Relaxed structures: Ga5N2P3

One point defect at a time was put into Ga5N2P3: Ga vacancy (site 4 of 5); Ga vacancy (site 5 of 5). The perfect cell has 30 atoms. Its lattice was held, and the atoms relaxed.

Ga5N2P3 (Cm), relaxed in r2SCAN (VASP):
{"group": "Cm", "cell": {"a": 6.238, "b": 3.601, "c": 14.881, "beta": 98.03}, "sites": [["Ga", "2a", 0.0046, 0, 0.011], ["Ga", "2a", 0.0972, 0.5, 0.7908], ["Ga", "2a", 0.19, 0, 0.5701], ["Ga", "2a", 0.2991, 0.5, 0.4013], ["Ga", "2a", 0.4107, 0, 0.2317], ["N", "2a", 0.344, 0.5, 0.5331], ["N", "2a", 0.4539, 0, 0.3646], ["P", "2a", 0.0565, 0, 0.169], ["P", "2a", 0.1506, 0.5, 0.9491], ["P", "2a", 0.2434, 0, 0.7293]]}

Ga5N2P3 (Cm), relaxed in PBEsol (VASP):
{"group": "Cm", "cell": {"a": 6.217, "b": 3.589, "c": 14.872, "beta": 98.01}, "sites": [["Ga", "2a", 0.004, 0, 0.0114], ["Ga", "2a", 0.0969, 0.5, 0.7908], ["Ga", "2a", 0.1897, 0, 0.5695], ["Ga", "2a", 0.3003, 0.5, 0.4013], ["Ga", "2a", 0.4109, 0, 0.2326], ["N", "2a", 0.3442, 0.5, 0.533], ["N", "2a", 0.4549, 0, 0.365], ["P", "2a", 0.0563, 0, 0.1689], ["P", "2a", 0.1498, 0.5, 0.9487], ["P", "2a", 0.2429, 0, 0.7287]]}

A neutral Ga vacancy (site 4 of 5) in Ga5N2P3 (Cm), 30-atom cell, spin-polarized, relaxed in r2SCAN (VASP):
29
Lattice="5.4019 -3.1188 0 -5.4019 -3.1188 0 1.8006 -1.0396 -14.7347" pbc="T T T"
P 1.815 -5.206 -13.968
P -0.011 -2.062 -13.97
P 3.581 -2.079 -13.97
Ga 1.91 -5.261 -11.611
Ga -1.811 -5.086 -11.618
Ga -0.102 -2.126 -11.618
P 0 -6.231 -10.767
P 1.795 -3.122 -10.767
P -1.79 -3.125 -10.432
Ga 5.405 -3.18 -8.4
Ga 1.855 -3.091 -8.4
N 0.519 -4.458 -7.763
N 3.615 -3.637 -7.783
N 1.356 -1.312 -7.783
Ga 3.602 -4.318 -6.038
Ga -3.463 -4.079 -6.038
Ga -0.09 -4.107 -5.981
N 1.864 -5.235 -5.416
N -1.797 -5.04 -5.396
N -0.135 -2.162 -5.396
Ga 1.816 -5.207 -3.476
Ga -1.813 -5.147 -3.476
Ga -0.05 -2.094 -3.476
P 1.787 -3.107 -2.543
P 5.385 -3.114 -2.543
P -1.818 -3.109 -2.432
Ga 1.795 -3.115 -0.199
Ga 5.396 -3.116 -0.199
Ga -1.806 -3.115 -0.12

A neutral Ga vacancy (site 4 of 5) in Ga5N2P3 (Cm), 30-atom cell, spin-polarized, relaxed in PBEsol (VASP):
29
Lattice="5.3839 -3.1084 0 -5.3839 -3.1084 0 1.7946 -1.0361 -14.7268" pbc="T T T"
P 1.819 -5.195 -13.951
P -0.009 -2.056 -13.951
P 3.57 -2.073 -13.951
Ga 1.915 -5.25 -11.605
Ga -1.804 -5.055 -11.605
Ga -0.113 -2.127 -11.605
P 0.001 -6.21 -10.747
P 1.789 -3.113 -10.747
P -1.788 -3.112 -10.367
Ga 1.796 -3.109 -8.364
Ga 5.385 -3.11 -8.364
N 0.472 -4.417 -7.774
N 3.59 -3.608 -7.781
N 1.331 -1.305 -7.781
Ga 3.589 -4.301 -6.046
Ga -3.454 -4.066 -6.046
Ga -0.136 -4.066 -6.043
N 1.919 -5.253 -5.402
N -1.795 -5.038 -5.407
N -0.124 -2.144 -5.407
Ga 1.831 -5.202 -3.492
Ga -1.796 -5.137 -3.499
Ga -0.038 -2.093 -3.499
P 1.794 -3.105 -2.541
P 5.38 -3.11 -2.541
P -1.792 -3.11 -2.421
Ga 1.794 -3.104 -0.207
Ga 5.38 -3.11 -0.207
Ga -1.792 -3.11 -0.116

A neutral Ga vacancy (site 5 of 5) in Ga5N2P3 (Cm), 30-atom cell, relaxed in r2SCAN (VASP):
29
Lattice="5.4019 -3.1188 0 -5.4019 -3.1188 0 1.8006 -1.0396 -14.7347" pbc="T T T"
P 1.8 -5.197 -13.95
P -0.001 -2.08 -13.95
P 3.601 -2.079 -13.721
Ga 1.797 -5.194 -11.571
Ga -0.005 -2.078 -11.571
P -1.805 -3.454 -10.804
P 2.088 -2.947 -10.804
P 5.108 -2.949 -10.805
Ga -1.802 -3.127 -8.465
Ga 1.806 -3.113 -8.465
Ga 5.394 -3.114 -8.465
N 3.601 -4.176 -7.882
N 0.015 -4.149 -7.882
N 1.784 -1.03 -7.883
Ga 0.011 -4.152 -5.953
Ga 3.601 -4.171 -5.953
Ga 1.79 -1.033 -5.953
N 1.802 -5.199 -5.377
N 0.001 -2.08 -5.377
N 3.603 -2.08 -5.395
Ga 3.604 -2.081 -3.451
Ga 1.804 -5.202 -3.435
Ga 0.006 -2.08 -3.435
P -1.797 -3.124 -2.467
P 1.807 -3.119 -2.467
P 5.402 -3.119 -2.465
Ga -1.883 -3.167 -0.124
Ga 1.801 -3.023 -0.124
Ga 0.081 -0.047 -0.122

A neutral Ga vacancy (site 5 of 5) in Ga5N2P3 (Cm), 30-atom cell, relaxed in PBEsol (VASP):
29
Lattice="5.3839 -3.1084 0 -5.3839 -3.1084 0 1.7946 -1.0361 -14.7268" pbc="T T T"
P 1.795 -5.179 -13.921
P -0.001 -2.074 -13.921
P 3.588 -2.072 -13.63
Ga 1.796 -5.18 -11.533
Ga 0 -2.074 -11.533
P -1.795 -3.498 -10.819
P 2.132 -2.913 -10.819
P 5.051 -2.916 -10.819
Ga -1.794 -3.119 -8.477
Ga 1.804 -3.103 -8.477
Ga 5.374 -3.103 -8.475
N 3.59 -4.166 -7.891
N 0.018 -4.134 -7.891
N 1.776 -1.025 -7.89
Ga 3.589 -4.157 -5.965
Ga 0.011 -4.138 -5.965
Ga 1.784 -1.03 -5.964
N 1.794 -5.179 -5.384
N -0.002 -2.073 -5.384
N 3.591 -2.073 -5.403
Ga 1.794 -5.181 -3.451
Ga 0 -2.072 -3.451
Ga 3.589 -2.072 -3.468
P -1.798 -3.114 -2.455
P 1.798 -3.103 -2.455
P 5.383 -3.108 -2.453
Ga -1.89 -3.165 -0.107
Ga 1.796 -2.997 -0.107
Ga 0.093 -0.054 -0.105
